MnMoAs2Cl2 (Cm)

The starting structure is that of MnS2 (R-3m), with half of the Mn replaced by Mo and S replaced by equal parts of As and Cl in one ordered arrangement.

VASP relaxed the cell in rev-vdW-DF2, with PBE PAW potentials (Cl, Mn_pv, As, Mo_sv), a 500 eV cutoff, Gaussian smearing of 0.1 eV.

Computing times, on virtual CPUs of a shared server
Method | k-points | One run
rev-vdW-DF2 (VASP) | 11×6×11 | 3.2 min on 8 CPUs
One run is the wall time to compute the 6-atom cell from scratch, at fixed geometry with those k-points, plus any analysis of its bands, orbitals and charges, which differs between methods.

A machine-learned potential finds that this structure, once disturbed, distorts and gains at least 8 meV per atom. The density of states is a broadened average over interpolated bands, and can be 20% or more from the value at the Fermi level itself. The formation energy's elemental references include antiferromagnetic fcc Mn. The spins were started parallel, and another order may lie lower.

The crystal is monoclinic (Cm). Its primitive cell in JSON:
{"lattice_angstrom": [[-0.8966, 3.1704, 0.0], [0.1895, 0.0536, -6.0631], [-5.1596, -3.1711, -0.002]], "species": ["Cl", "Cl", "Mn", "As", "As", "Mo"], "fractional": [[0.3792, 0.8467, 0.7584], [0.0994, 0.6651, 0.1987], [0.5037, 0.4237, 0.0073], [0.8562, 0.338, 0.7123], [0.6555, 0.1718, 0.3109], [0.0062, 0.0547, 0.0123]]}

Property | rev-vdW-DF2
Formation energy (eV/atom) | −0.407
Spin moment per atom (μB) | 0.42
Volume per atom (Å³) | 19.40
Density of states at E_F (states/eV per atom) | 0.48

It has no band gap in rev-vdW-DF2, and the states at the Fermi level are mainly Mn d and Mo d.